Relaxed structures: Sr2TiRuO6

Biaxial strain was applied to Sr2TiRuO6 in the (100) plane. Positive strain is tensile. Indices refer to the conventional cell of the ordered crystal (I4/m). On the cubic axes of the simpler crystal in which Ti and Ru aren't told apart, (100) is of the type {110}. The atoms and the rest of the lattice relaxed, so that the only stress is the imposed one.

Sr2TiRuO6 (I4/m), -0.5% biaxial strain in the (100) plane, relaxed in PBE (GPAW) (doubtful):
{"group": "C2/m", "cell": {"a": 7.877, "b": 7.845, "c": 5.545, "beta": 134.74}, "sites": [["O", "4g", 0, 0.2511, 0], ["O", "4i", 0.242, 0.5, 0.9858], ["O", "4i", 0.2442, 0, 0.502], ["Ru", "2a", 0, 0, 0], ["Sr", "4h", 0, 0.2498, 0.5], ["Ti", "2b", 0, 0.5, 0]]}

Sr2TiRuO6 (I4/m), +0.5% biaxial strain in the (100) plane, relaxed in PBE (GPAW):
{"group": "C2/m", "cell": {"a": 7.885, "b": 7.923, "c": 5.551, "beta": 134.74}, "sites": [["O", "4g", 0, 0.2509, 0], ["O", "4i", 0.2399, 0.5, 0.9819], ["O", "4i", 0.2423, 0, 0.5022], ["Ru", "2a", 0, 0, 0], ["Sr", "4h", 0, 0.2497, 0.5], ["Ti", "2b", 0, 0.5, 0]]}

Sr2TiRuO6 (I4/m), +1% biaxial strain in the (100) plane, relaxed in PBE (GPAW):
{"group": "C2/m", "cell": {"a": 7.89, "b": 7.963, "c": 5.53, "beta": 134.48}, "sites": [["O", "4g", 0, 0.2508, 0], ["O", "4i", 0.2391, 0.5, 0.9801], ["O", "4i", 0.2418, 0, 0.5025], ["Ru", "2a", 0, 0, 0], ["Sr", "4h", 0, 0.2495, 0.5], ["Ti", "2b", 0, 0.5, 0]]}

Sr2TiRuO6 (I4/m), +1% biaxial strain in the (100) plane, other dimensions held, relaxed in PBE (GPAW):
{"group": "C2/m", "cell": {"a": 7.921, "b": 7.963, "c": 5.573, "beta": 134.71}, "sites": [["O", "4g", 0, 0.2509, 0], ["O", "4i", 0.2415, 0.5, 0.498], ["O", "4i", 0.2439, 0, 0.9856], ["Ru", "2a", 0, 0, 0], ["Sr", "4h", 0, 0.2497, 0.5], ["Ti", "2b", 0, 0.5, 0]]}
